Relaxed structures: Ba4Pd4Te3Se

Biaxial strain was applied to Ba4Pd4Te3Se in the (010) plane. Positive strain is tensile. Indices refer to the conventional cell of the ordered crystal (Imm2). On the hexagonal axes of the simpler crystal in which Se and Te aren't told apart, (010) is of the type {0001}. The atoms and the rest of the lattice relaxed, so that the only stress is the imposed one.

Ba4Pd4Te3Se (Imm2), +1% biaxial strain in the (010) plane, relaxed in r2SCAN:
{"group": "Imm2", "cell": {"a": 4.726, "b": 17.887, "c": 8.19}, "sites": [["Ba", "4d", 0, 0.121, 0.0083], ["Ba", "4d", 0, 0.3762, 0.9911], ["Pd", "2a", 0, 0, 0.3288], ["Pd", "2b", 0, 0.5, 0.3404], ["Pd", "4d", 0, 0.2489, 0.6663], ["Se", "2b", 0, 0.5, 0.6667], ["Te", "2a", 0, 0, 0.6666], ["Te", "4d", 0, 0.253, 0.3331]]}

Ba4Pd4Te3Se (Imm2), +1% biaxial strain in the (010) plane, relaxed in PBEsol:
{"group": "Imm2", "cell": {"a": 4.655, "b": 17.61, "c": 8.067}, "sites": [["Ba", "4d", 0, 0.121, 0.0086], ["Ba", "4d", 0, 0.3763, 0.9908], ["Pd", "2a", 0, 0, 0.3271], ["Pd", "2b", 0, 0.5, 0.3418], ["Pd", "4d", 0, 0.2484, 0.6663], ["Se", "2b", 0, 0.5, 0.6669], ["Te", "2a", 0, 0, 0.6666], ["Te", "4d", 0, 0.2535, 0.3331]]}

Ba4Pd4Te3Se (Imm2), +1% biaxial strain in the (010) plane, relaxed in HSE06:
{"group": "Imm2", "cell": {"a": 4.724, "b": 17.834, "c": 8.186}, "sites": [["Ba", "4d", 0, 0.1212, 0.0079], ["Ba", "4d", 0, 0.3762, 0.9916], ["Pd", "2a", 0, 0, 0.3287], ["Pd", "2b", 0, 0.5, 0.34], ["Pd", "4d", 0, 0.2488, 0.6663], ["Se", "2b", 0, 0.5, 0.6668], ["Te", "2a", 0, 0, 0.6666], ["Te", "4d", 0, 0.2528, 0.3331]]}

Ba4Pd4Te3Se (Imm2), +2% biaxial strain in the (010) plane, relaxed in r2SCAN:
{"group": "Imm2", "cell": {"a": 4.773, "b": 17.75, "c": 8.271}, "sites": [["Ba", "4d", 0, 0.121, 0.0085], ["Ba", "4d", 0, 0.3763, 0.9909], ["Pd", "2a", 0, 0, 0.3301], ["Pd", "2b", 0, 0.5, 0.3394], ["Pd", "4d", 0, 0.2488, 0.6663], ["Se", "2b", 0, 0.5, 0.6663], ["Te", "2a", 0, 0, 0.6669], ["Te", "4d", 0, 0.253, 0.333]]}

Ba4Pd4Te3Se (Imm2), +2% biaxial strain in the (010) plane, relaxed in PBEsol:
{"group": "Imm2", "cell": {"a": 4.701, "b": 17.459, "c": 8.147}, "sites": [["Ba", "4d", 0, 0.121, 0.0088], ["Ba", "4d", 0, 0.3764, 0.9905], ["Pd", "2a", 0, 0, 0.328], ["Pd", "2b", 0, 0.5, 0.3412], ["Pd", "4d", 0, 0.2483, 0.6663], ["Se", "2b", 0, 0.5, 0.6665], ["Te", "2a", 0, 0, 0.6669], ["Te", "4d", 0, 0.2534, 0.3331]]}

Ba4Pd4Te3Se (Imm2), +2% biaxial strain in the (010) plane, relaxed in HSE06:
{"group": "Imm2", "cell": {"a": 4.771, "b": 17.704, "c": 8.267}, "sites": [["Ba", "4d", 0, 0.1212, 0.008], ["Ba", "4d", 0, 0.3763, 0.9914], ["Pd", "2a", 0, 0, 0.33], ["Pd", "2b", 0, 0.5, 0.339], ["Pd", "4d", 0, 0.2487, 0.6663], ["Se", "2b", 0, 0.5, 0.6664], ["Te", "2a", 0, 0, 0.6668], ["Te", "4d", 0, 0.2527, 0.3331]]}

Ba4Pd4Te3Se (Imm2), +3% biaxial strain in the (010) plane, relaxed in r2SCAN:
{"group": "Imm2", "cell": {"a": 4.82, "b": 17.615, "c": 8.352}, "sites": [["Ba", "4d", 0, 0.1211, 0.0087], ["Ba", "4d", 0, 0.3763, 0.9905], ["Pd", "2a", 0, 0, 0.332], ["Pd", "2b", 0, 0.5, 0.3382], ["Pd", "4d", 0, 0.2487, 0.6662], ["Se", "2b", 0, 0.5, 0.6657], ["Te", "2a", 0, 0, 0.6671], ["Te", "4d", 0, 0.253, 0.333]]}

Ba4Pd4Te3Se (Imm2), +3% biaxial strain in the (010) plane, relaxed in PBEsol:
{"group": "Imm2", "cell": {"a": 4.747, "b": 17.309, "c": 8.227}, "sites": [["Ba", "4d", 0, 0.121, 0.991], ["Ba", "4d", 0, 0.3764, 0.0098], ["Pd", "2a", 0, 0, 0.6709], ["Pd", "2b", 0, 0.5, 0.6594], ["Pd", "4d", 0, 0.2481, 0.3337], ["Se", "2b", 0, 0.5, 0.3339], ["Te", "2a", 0, 0, 0.3329], ["Te", "4d", 0, 0.2534, 0.6669]]}

Ba4Pd4Te3Se (Imm2), +3% biaxial strain in the (010) plane, relaxed in HSE06:
{"group": "Imm2", "cell": {"a": 4.818, "b": 17.576, "c": 8.348}, "sites": [["Ba", "4d", 0, 0.1212, 0.0082], ["Ba", "4d", 0, 0.3763, 0.9912], ["Pd", "2a", 0, 0, 0.3317], ["Pd", "2b", 0, 0.5, 0.3377], ["Pd", "4d", 0, 0.2486, 0.6663], ["Se", "2b", 0, 0.5, 0.666], ["Te", "2a", 0, 0, 0.6671], ["Te", "4d", 0, 0.2527, 0.3331]]}

Ba4Pd4Te3Se (Imm2), +3% biaxial strain in the (010) plane, other dimensions held, relaxed in r2SCAN:
{"group": "Imm2", "cell": {"a": 4.82, "b": 18.024, "c": 8.352}, "sites": [["Ba", "4d", 0, 0.1211, 0.0081], ["Ba", "4d", 0, 0.3762, 0.9911], ["Pd", "2a", 0, 0, 0.3318], ["Pd", "2b", 0, 0.5, 0.3386], ["Pd", "4d", 0, 0.2492, 0.6662], ["Se", "2b", 0, 0.5, 0.6658], ["Te", "2a", 0, 0, 0.6669], ["Te", "4d", 0, 0.2525, 0.333]]}

Ba4Pd4Te3Se (Imm2), +3% biaxial strain in the (010) plane, other dimensions held, relaxed in PBEsol:
{"group": "Imm2", "cell": {"a": 4.747, "b": 17.765, "c": 8.227}, "sites": [["Ba", "4d", 0, 0.121, 0.9917], ["Ba", "4d", 0, 0.3763, 0.009], ["Pd", "2a", 0, 0, 0.6715], ["Pd", "2b", 0, 0.5, 0.6591], ["Pd", "4d", 0, 0.2488, 0.3337], ["Se", "2b", 0, 0.5, 0.3337], ["Te", "2a", 0, 0, 0.3331], ["Te", "4d", 0, 0.2528, 0.667]]}

Ba4Pd4Te3Se (Imm2), +3% biaxial strain in the (010) plane, other dimensions held, relaxed in HSE06:
{"group": "Imm2", "cell": {"a": 4.818, "b": 17.965, "c": 8.348}, "sites": [["Ba", "4d", 0, 0.1212, 0.0077], ["Ba", "4d", 0, 0.3762, 0.9917], ["Pd", "2a", 0, 0, 0.3314], ["Pd", "2b", 0, 0.5, 0.3381], ["Pd", "4d", 0, 0.2491, 0.6663], ["Se", "2b", 0, 0.5, 0.6661], ["Te", "2a", 0, 0, 0.6669], ["Te", "4d", 0, 0.2522, 0.333]]}
